Relaxed structures: Sn3ZnO4

In a sheet of Sn3ZnO4, every Zn atom was replaced by Mg or Cd. Each began in the structure of Sn3ZnO4, and the atoms and the in-plane lattice relaxed within its symmetry.

A sheet of Sn3ZnO4, relaxed in PBEsol (GPAW):
8
Lattice="7.2447 0 0 0 4.0055 0 0 0 15.3731" pbc="T T F"
Sn 3.622 2.003 6.484
Zn 0 2.003 7.37
O 3.622 0 7.499
O 0 0 7.749
O 1.897 2.003 7.821
O 5.348 2.003 7.821
Sn 1.911 0 8.866
Sn 5.334 0 8.866

A sheet of Sn3CdO4, relaxed in PBEsol (GPAW):
8
Lattice="7.1858 0 0 0 4.1858 0 0 0 15.4488" pbc="T T F"
Sn 3.593 2.093 6.648
Cd 0 2.093 7.099
O 3.593 0 7.56
O 0 0 7.699
O 1.976 2.093 8.024
O 5.21 2.093 8.024
Sn 1.884 0 8.927
Sn 5.302 0 8.927

A sheet of Sn3CdO4, held on the lattice of Sn3ZnO4, relaxed in PBEsol (GPAW):
8
Lattice="7.2464 0 0 0 4.0046 0 0 0 15.3731" pbc="T T F"
Sn 3.623 2.002 6.559
Cd 0 2.002 6.977
O 3.623 0 7.535
O 0 0 7.748
O 1.978 2.002 7.917
O 5.268 2.002 7.917
Sn 1.907 0 8.911
Sn 5.339 0 8.911
